Relaxed structures: CdNiO2

Biaxial strain was applied to CdNiO2 in the (0001) plane. Positive strain is tensile. Indices refer to the conventional cell of the ordered crystal (R-3m). The atoms and the rest of the lattice relaxed, so that the only stress is the imposed one.

CdNiO2 (R-3m), -1.2% biaxial strain in the (0001) plane, spin-polarized, relaxed in PBE (VASP):
{"group": "R-3m", "cell": {"a": 3.134, "c": 15.86}, "sites": [["Cd", "3a", 0, 0, 0], ["Ni", "3b", 0, 0, 0.5], ["O", "6c", 0, 0, 0.2374]]}

CdNiO2 (R-3m), +1.2% biaxial strain in the (0001) plane, spin-polarized, relaxed in PBE (VASP):
{"group": "R-3m", "cell": {"a": 3.21, "c": 15.446}, "sites": [["Cd", "3a", 0, 0, 0], ["Ni", "3b", 0, 0, 0.5], ["O", "6c", 0, 0, 0.2376]]}

CdNiO2 (R-3m), +2.4% biaxial strain in the (0001) plane, spin-polarized, relaxed in PBE (VASP):
{"group": "R-3m", "cell": {"a": 3.248, "c": 15.244}, "sites": [["Cd", "3a", 0, 0, 0], ["Ni", "3b", 0, 0, 0.5], ["O", "6c", 0, 0, 0.2377]]}

CdNiO2 (R-3m), +2.4% biaxial strain in the (0001) plane, other dimensions held, spin-polarized, relaxed in PBE (VASP):
{"group": "R-3m", "cell": {"a": 3.248, "c": 15.651}, "sites": [["Cd", "3a", 0, 0, 0], ["Ni", "3b", 0, 0, 0.5], ["O", "6c", 0, 0, 0.2379]]}
